Relaxed structures: Ti3VSi8

In Ti3VSi8, every V atom was replaced by Nb, Ta or W. Each began in the structure of Ti3VSi8, and the atoms and the lattice relaxed within its symmetry.

Ti3TaSi8 (Cm), relaxed in PBE:
{"group": "Cm", "cell": {"a": 7.093, "b": 7.203, "c": 7.042, "beta": 104.57}, "sites": [["Si", "2a", 0.247, 0.5, 0.4955], ["Si", "2a", 0.2508, 0, 0.4957], ["Si", "2a", 0.4037, 0.5, 0.1244], ["Si", "2a", 0.4079, 0, 0.1219], ["Si", "4b", 0.3469, 0.2505, 0.8876], ["Si", "4b", 0.4993, 0.2485, 0.497], ["Ta", "2a", 0.0724, 0, 0.7888], ["Ti", "2a", 0.0728, 0.5, 0.7912], ["Ti", "4b", 0.1766, 0.2485, 0.2067]]}
